Relaxed structures: BaAgBi

Films of BaAgBi with (100) faces were cut to different thicknesses. Each has the bulk's composition, and bare surfaces. Indices refer to the conventional cell of the ordered crystal (P4/nmm). The in-plane lattice was held at the bulk's, and all atoms relaxed.

BaAgBi (P4/nmm), relaxed in r2SCAN:
{"group": "P4/nmm", "origin": 2, "cell": {"a": 5.075, "c": 7.744}, "sites": [["Ag", "2a", 0.25, 0.75, 0], ["Ba", "2c", 0.25, 0.25, 0.7015], ["Bi", "2c", 0.25, 0.25, 0.2189]]}

BaAgBi (P4/nmm), relaxed in PBEsol:
{"group": "P4/nmm", "origin": 2, "cell": {"a": 4.978, "c": 7.671}, "sites": [["Ag", "2a", 0.25, 0.75, 0], ["Ba", "2c", 0.25, 0.25, 0.6999], ["Bi", "2c", 0.25, 0.25, 0.217]]}

BaAgBi (P4/nmm), relaxed in r2SCAN+D3(BJ)-ATM:
{"group": "P4/nmm", "origin": 2, "cell": {"a": 5.04, "c": 7.706}, "sites": [["Ag", "2a", 0.25, 0.75, 0], ["Ba", "2c", 0.25, 0.25, 0.6996], ["Bi", "2c", 0.25, 0.25, 0.2202]]}

The (100) surface of BaAgBi (P4/nmm), 5.0 Å film, relaxed in r2SCAN:
6
Lattice="5.0745 0 0 0 7.7446 0 0 0 15.4897" pbc="T T F"
Ba 0 5.406 6.488
Bi 0 1.74 6.59
Ag 2.537 0.166 6.671
Ag 0 7.579 8.819
Bi 2.537 6.004 8.9
Ba 2.537 2.339 9.002

The (100) surface of BaAgBi (P4/nmm), 5.0 Å film, relaxed in PBEsol:
6
Lattice="4.9782 0 0 0 7.6709 0 0 0 15.4897" pbc="T T F"
Ba 0 5.362 6.469
Bi 0 1.72 6.578
Ag 2.489 0.15 6.711
Ag 0 7.521 8.779
Bi 2.489 5.951 8.911
Ba 2.489 2.309 9.021

The (100) surface of BaAgBi (P4/nmm), 5.0 Å film, relaxed in r2SCAN+D3(BJ)-ATM:
6
Lattice="5.04 0 0 0 7.7058 0 0 0 15.4897" pbc="T T F"
Ba 0 5.375 6.472
Bi 0 1.742 6.579
Ag 2.52 0.165 6.682
Ag 0 7.541 8.808
Bi 2.52 5.963 8.91
Ba 2.52 2.331 9.017

The (100) surface of BaAgBi (P4/nmm), 7.5 Å film, relaxed in r2SCAN:
9
Lattice="5.0745 0 0 0 7.7446 0 0 0 17.9793" pbc="T T F"
Bi 0 1.425 6.286
Ba 0 5.485 6.536
Ag 2.537 0.154 6.639
Ag 0 0.225 8.99
Ba 2.537 2.363 8.99
Bi 2.537 5.876 8.99
Ag 2.537 0.154 11.34
Ba 0 5.485 11.443
Bi 0 1.425 11.694

The (100) surface of BaAgBi (P4/nmm), 7.5 Å film, relaxed in PBEsol:
9
Lattice="4.9782 0 0 0 7.6709 0 0 0 17.9793" pbc="T T F"
Bi 0 1.419 6.324
Ba 0 5.448 6.543
Ag 2.489 0.125 6.722
Ag 0 0.18 8.99
Ba 2.489 2.364 8.99
Bi 2.489 5.846 8.99
Ag 2.489 0.125 11.258
Ba 0 5.448 11.436
Bi 0 1.419 11.655

The (100) surface of BaAgBi (P4/nmm), 7.5 Å film, relaxed in r2SCAN+D3(BJ)-ATM:
9
Lattice="5.04 0 0 0 7.7058 0 0 0 17.9793" pbc="T T F"
Bi 0 1.438 6.292
Ba 0 5.444 6.527
Ag 2.52 0.148 6.665
Ag 0 0.207 8.99
Ba 2.52 2.365 8.99
Bi 2.52 5.845 8.99
Ag 2.52 0.148 11.314
Ba 0 5.444 11.453
Bi 0 1.438 11.687

The (100) surface of BaAgBi (P4/nmm), 10.0 Å film, relaxed in r2SCAN:
12
Lattice="5.0745 0 0 0 7.7446 0 0 0 20.469" pbc="T T F"
Bi 0 1.606 6.433
Ba 0 5.631 6.493
Ag 2.537 0.27 6.575
Bi 2.537 6.002 8.884
Ba 2.537 2.406 9.006
Ag 0 0.136 9.051
Ag 2.537 7.609 11.418
Ba 0 5.339 11.463
Bi 0 1.743 11.585
Ag 0 7.475 13.894
Ba 2.537 2.114 13.976
Bi 2.537 6.139 14.036

The (100) surface of BaAgBi (P4/nmm), 10.0 Å film, relaxed in PBEsol:
12
Lattice="4.9782 0 0 0 7.6709 0 0 0 20.469" pbc="T T F"
Bi 0 1.575 6.483
Ba 0 5.558 6.518
Ag 2.489 0.194 6.677
Bi 2.489 5.954 8.929
Ba 2.489 2.386 9.009
Ag 0 0.095 9.064
Ag 2.489 7.576 11.405
Bi 0 1.717 11.541
Ba 0 5.285 11.461
Ag 0 7.477 13.792
Ba 2.489 2.113 13.951
Bi 2.489 6.096 13.986

The (100) surface of BaAgBi (P4/nmm), 10.0 Å film, relaxed in r2SCAN+D3(BJ)-ATM:
12
Lattice="5.04 0 0 0 7.7058 0 0 0 20.469" pbc="T T F"
Bi 0 1.617 6.443
Ba 0 5.585 6.489
Ag 2.52 0.259 6.61
Bi 2.52 5.965 8.893
Ba 2.52 2.405 9.014
Ag 0 0.126 9.052
Ag 2.52 7.579 11.417
Ba 0 5.3 11.455
Bi 0 1.741 11.576
Ag 0 7.446 13.859
Ba 2.52 2.12 13.98
Bi 2.52 6.089 14.026

The (100) surface of BaAgBi (P4/nmm), 12.4 Å film, relaxed in r2SCAN:
15
Lattice="5.0745 0 0 0 7.7446 0 0 0 22.9587" pbc="T T F"
Bi 0 1.488 6.304
Ba 0 5.515 6.471
Ag 2.537 0.165 6.568
Ag 0 0.089 8.926
Ba 2.537 2.338 8.945
Bi 2.537 5.928 8.922
Ag 2.537 0 11.479
Bi 0 1.627 11.479
Ba 0 5.408 11.479
Ag 0 0.089 14.033
Ba 2.537 2.338 14.014
Bi 2.537 5.928 14.037
Ag 2.537 0.165 16.391
Ba 0 5.515 16.487
Bi 0 1.488 16.655

The (100) surface of BaAgBi (P4/nmm), 12.4 Å film, relaxed in PBEsol:
15
Lattice="4.9782 0 0 0 7.6709 0 0 0 22.9587" pbc="T T F"
Bi 0 1.492 6.382
Ba 0 5.471 6.507
Ag 2.489 0.117 6.723
Ag 0 0.061 8.962
Ba 2.489 2.34 8.996
Bi 2.489 5.905 8.985
Bi 0 1.603 11.479
Ba 0 5.357 11.479
Ag 2.489 7.657 11.479
Ag 0 0.061 13.997
Ba 2.489 2.34 13.962
Bi 2.489 5.905 13.974
Ag 2.489 0.117 16.235
Ba 0 5.471 16.452
Bi 0 1.492 16.577

The (100) surface of BaAgBi (P4/nmm), 12.4 Å film, relaxed in r2SCAN+D3(BJ)-ATM:
15
Lattice="5.04 0 0 0 7.7058 0 0 0 22.9587" pbc="T T F"
Bi 0 1.501 6.322
Ba 0 5.472 6.478
Ag 2.52 0.158 6.614
Ag 0 0.081 8.938
Bi 2.52 5.893 8.939
Ba 2.52 2.34 8.962
Ag 2.52 0 11.479
Bi 0 1.631 11.479
Ba 0 5.369 11.479
Ag 0 0.081 14.02
Ba 2.52 2.34 13.997
Bi 2.52 5.893 14.019
Ag 2.52 0.158 16.344
Ba 0 5.472 16.481
Bi 0 1.501 16.636
